Relaxed structures: CdTe

Shear strain was applied to CdTe between [001] and [110]. The strain is the decrease of the right angle between them, in hundredths of a radian. Only the atoms relaxed in the strained cells.

CdTe (F-43m), relaxed in MS-B86bl (VASP):
{"group": "F-43m", "cell": {"a": 6.578}, "sites": [["Cd", "4a", 0, 0, 0], ["Te", "4c", 0.25, 0.25, 0.25]]}

CdTe (F-43m), relaxed in MN15 (VASP):
{"group": "F-43m", "cell": {"a": 6.507}, "sites": [["Cd", "4a", 0, 0, 0], ["Te", "4c", 0.25, 0.25, 0.25]]}

CdTe (F-43m), +1.5% shear strain between [001] and [110], relaxed in MS-B86bl (VASP):
{"group": "Cm", "cell": {"a": 7.999, "b": 4.651, "c": 4.651, "beta": 124.69}, "sites": [["Cd", "2a", 0, 0, 0.9981], ["Te", "2a", 0.25, 0.5, 0.2519]]}

CdTe (F-43m), +1.5% shear strain between [001] and [110], relaxed in MN15 (VASP):
{"group": "Cm", "cell": {"a": 7.913, "b": 4.601, "c": 4.601, "beta": 124.69}, "sites": [["Cd", "2a", 0.5, 0.5, 0.0022], ["Te", "2a", 0.25, 0, 0.7478]]}

CdTe (F-43m), +1.5% shear strain between [001] and [110], relaxed in optB88-vdW (CP2K):
{"group": "Cm", "cell": {"a": 8.072, "b": 4.694, "c": 4.694, "beta": 124.69}, "sites": [["Cd", "2a", 0, 0, 0.998], ["Te", "2a", 0.25, 0.5, 0.252]]}

CdTe (F-43m), +3% shear strain between [001] and [110], relaxed in MS-B86bl (VASP):
{"group": "Cm", "cell": {"a": 7.942, "b": 4.651, "c": 4.652, "beta": 124.11}, "sites": [["Cd", "2a", 0.0002, 0, 0.9963], ["Te", "2a", 0.2498, 0.5, 0.2537]]}

CdTe (F-43m), +3% shear strain between [001] and [110], relaxed in MN15 (VASP):
{"group": "Cm", "cell": {"a": 7.857, "b": 4.601, "c": 4.602, "beta": 124.11}, "sites": [["Cd", "2a", 0.4999, 0.5, 0.0044], ["Te", "2a", 0.2501, 0, 0.7456]]}

CdTe (F-43m), +3% shear strain between [001] and [110], relaxed in optB88-vdW (CP2K):
{"group": "Cm", "cell": {"a": 8.015, "b": 4.694, "c": 4.694, "beta": 124.11}, "sites": [["Cd", "2a", 0.0001, 0, 0.9959], ["Te", "2a", 0.2499, 0.5, 0.2541]]}

CdTe (F-43m), +4.5% shear strain between [001] and [110], relaxed in MS-B86bl (VASP):
{"group": "Cm", "cell": {"a": 7.885, "b": 4.651, "c": 4.652, "beta": 123.54}, "sites": [["Cd", "2a", 0.0002, 0, 0.9943], ["Te", "2a", 0.2498, 0.5, 0.2557]]}

CdTe (F-43m), +4.5% shear strain between [001] and [110], relaxed in MN15 (VASP):
{"group": "Cm", "cell": {"a": 7.801, "b": 4.601, "c": 4.602, "beta": 123.54}, "sites": [["Cd", "2a", 0.4998, 0.5, 0.0065], ["Te", "2a", 0.2502, 0, 0.7435]]}

CdTe (F-43m), +4.5% shear strain between [001] and [110], relaxed in optB88-vdW (CP2K):
{"group": "Cm", "cell": {"a": 7.957, "b": 4.694, "c": 4.695, "beta": 123.54}, "sites": [["Cd", "2a", 0.0002, 0, 0.9939], ["Te", "2a", 0.2498, 0.5, 0.2561]]}
